Relaxed structures: ScAlN2

Films of ScAlN2 with (11-20) faces were cut to different thicknesses. Each has the bulk's composition, and bare surfaces. Indices refer to the conventional cell of the ordered crystal (P3m1). The in-plane lattice was held at the bulk's, and all atoms relaxed.

The (11-20) surface of ScAlN2 (P3m1), 5.0 Å film, relaxed in r2SCAN (VASP):
24
Lattice="10.4718 0 0 0 5.7247 0 0 0 16.3049" pbc="T T F"
N 6.036 2.841 6.422
Sc 2.564 2.873 6.423
N 3.388 4.702 6.444
Sc 5.409 4.771 6.371
N 8.448 4.739 6.638
N 0.549 2.971 6.662
Al 7.793 3.039 6.775
Al 10.246 4.595 6.82
Al 7.874 0.03 8.152
N 0.433 0.051 8.152
N 3.195 1.913 8.152
Sc 5.309 1.939 8.152
N 8.458 1.903 8.152
Al 10.44 1.936 8.152
Sc 2.656 5.627 8.152
N 5.974 5.685 8.152
Al 7.793 3.039 9.53
Al 10.246 4.595 9.485
N 0.549 2.971 9.643
N 8.448 4.739 9.667
N 6.036 2.841 9.883
Sc 2.564 2.873 9.882
N 3.388 4.702 9.861
Sc 5.409 4.771 9.934

The (11-20) surface of ScAlN2 (P3m1), 5.0 Å film, relaxed in PBEsol (Quantum ESPRESSO):
24
Lattice="10.3558 0 0 0 5.7227 0 0 0 16.3049" pbc="T T F"
N 5.932 2.841 6.424
Sc 2.561 2.875 6.434
Sc 5.347 4.769 6.383
N 3.345 4.703 6.453
N 0.558 2.96 6.647
N 8.341 4.748 6.619
Al 7.7 3.036 6.771
Al 10.147 4.592 6.815
Al 7.783 0.028 8.152
N 0.448 0.05 8.152
N 3.157 1.913 8.152
Sc 5.249 1.939 8.152
N 8.361 1.897 8.152
Al 10.348 1.936 8.152
Sc 2.644 5.628 8.152
N 5.875 5.683 8.152
Al 7.7 3.036 9.534
Al 10.147 4.592 9.49
N 0.558 2.96 9.658
N 8.341 4.748 9.686
N 5.932 2.841 9.881
Sc 2.561 2.875 9.871
N 3.345 4.703 9.852
Sc 5.347 4.769 9.921

The (11-20) surface of ScAlN2 (P3m1), 6.6 Å film, relaxed in r2SCAN (VASP):
32
Lattice="10.4718 0 0 0 5.7247 0 0 0 17.9574" pbc="T T F"
Sc 5.421 4.778 6.324
Sc 2.584 2.878 6.392
N 6.033 2.854 6.395
N 3.398 4.709 6.413
N 8.463 4.709 6.701
N 0.597 2.994 6.753
Al 7.766 3.043 6.856
Al 10.241 4.578 6.946
Al 7.883 0.031 8.133
N 3.226 1.895 8.079
Sc 5.324 1.918 8.09
Al 10.402 1.926 8.127
Sc 2.604 5.65 8.07
N 5.995 5.685 8.093
N 0.422 0.062 8.179
N 8.442 1.904 8.169
N 0.422 2.924 9.779
Al 7.883 2.893 9.824
N 8.442 4.767 9.788
Al 10.402 4.789 9.83
Sc 2.604 2.788 9.888
N 5.995 2.823 9.865
N 3.226 4.757 9.878
Sc 5.324 4.78 9.868
Al 10.241 1.716 11.011
Al 7.766 0.181 11.101
N 0.597 0.132 11.204
N 8.463 1.847 11.256
N 3.398 1.846 11.544
Sc 2.584 0.016 11.566
Sc 5.421 1.915 11.633
N 6.033 5.716 11.562

The (11-20) surface of ScAlN2 (P3m1), 6.6 Å film, relaxed in PBEsol (Quantum ESPRESSO):
32
Lattice="10.3558 0 0 0 5.7227 0 0 0 17.9574" pbc="T T F"
Sc 5.356 4.778 6.338
Sc 2.584 2.88 6.405
N 5.924 2.854 6.402
N 3.354 4.712 6.427
N 0.606 2.98 6.734
N 8.356 4.72 6.676
Al 7.67 3.042 6.852
Al 10.142 4.574 6.935
Al 7.793 0.029 8.135
N 3.189 1.895 8.084
Sc 5.264 1.915 8.099
Al 10.308 1.924 8.129
Sc 2.594 5.652 8.077
N 5.898 5.682 8.093
N 0.436 0.058 8.181
N 8.342 1.902 8.173
N 0.436 2.92 9.776
Al 7.793 2.89 9.822
N 8.342 4.763 9.784
Al 10.308 4.786 9.828
Sc 2.594 2.79 9.88
N 5.898 2.821 9.865
N 3.189 4.756 9.873
Sc 5.264 4.777 9.859
Al 10.142 1.713 11.022
Al 7.67 0.181 11.106
N 0.606 0.119 11.223
N 8.356 1.858 11.281
N 3.354 1.851 11.531
Sc 2.584 0.018 11.552
Sc 5.356 1.917 11.619
N 5.924 5.715 11.555

The (11-20) surface of ScAlN2 (P3m1), 8.3 Å film, relaxed in r2SCAN (VASP):
40
Lattice="10.4718 0 0 0 5.7247 0 0 0 19.6099" pbc="T T F"
Sc 5.428 4.771 6.277
Sc 2.565 2.871 6.365
N 6.07 2.86 6.36
N 3.398 4.696 6.359
N 8.484 4.718 6.734
N 0.599 2.989 6.805
Al 7.789 3.05 6.871
Al 10.255 4.581 6.985
N 3.233 1.898 8.05
Sc 5.335 1.925 8.042
Sc 2.629 5.649 8.027
N 5.981 5.69 8.043
Al 7.87 0.026 8.174
N 0.441 0.065 8.232
N 8.441 1.895 8.197
Al 10.386 1.926 8.199
Sc 2.534 2.818 9.805
N 6.029 2.816 9.805
N 0.358 2.906 9.805
Al 7.917 2.875 9.805
N 3.253 4.745 9.805
Sc 5.369 4.765 9.805
N 8.395 4.803 9.805
Al 10.343 4.81 9.805
Al 7.87 0.026 11.435
N 0.441 0.065 11.378
N 8.441 1.895 11.413
Al 10.386 1.926 11.411
N 3.233 1.898 11.56
Sc 5.335 1.925 11.567
Sc 2.629 5.649 11.583
N 5.981 5.69 11.567
Al 10.255 4.581 12.625
Al 7.789 3.05 12.739
N 0.599 2.989 12.805
N 8.484 4.718 12.875
Sc 2.565 2.871 13.245
N 6.07 2.86 13.25
N 3.398 4.696 13.251
Sc 5.428 4.771 13.333

The (11-20) surface of ScAlN2 (P3m1), 8.3 Å film, relaxed in PBEsol (Quantum ESPRESSO):
40
Lattice="10.3558 0 0 0 5.7227 0 0 0 19.6099" pbc="T T F"
Sc 5.36 4.772 6.295
Sc 2.565 2.874 6.381
N 5.958 2.86 6.369
N 3.352 4.701 6.377
N 8.375 4.728 6.709
N 0.606 2.975 6.781
Al 7.69 3.049 6.865
Al 10.155 4.577 6.972
Sc 2.622 5.651 8.04
N 5.881 5.688 8.048
N 3.193 1.9 8.061
Sc 5.273 1.924 8.055
Al 7.777 0.025 8.173
N 0.457 0.061 8.229
N 8.342 1.891 8.194
Al 10.293 1.922 8.192
Sc 2.525 2.822 9.805
N 5.939 2.814 9.805
N 0.372 2.902 9.805
Al 7.834 2.874 9.805
N 3.22 4.744 9.805
Sc 5.313 4.759 9.805
N 8.295 4.799 9.805
Al 10.25 4.804 9.805
Al 7.777 0.025 11.437
N 0.457 0.061 11.381
N 8.342 1.891 11.416
Al 10.293 1.922 11.417
N 3.193 1.9 11.548
Sc 5.273 1.924 11.555
Sc 2.622 5.651 11.57
N 5.881 5.688 11.562
Al 10.155 4.577 12.638
Al 7.69 3.049 12.744
N 0.606 2.975 12.829
N 8.375 4.728 12.901
Sc 2.565 2.874 13.229
N 5.958 2.86 13.241
N 3.352 4.701 13.233
Sc 5.36 4.772 13.315
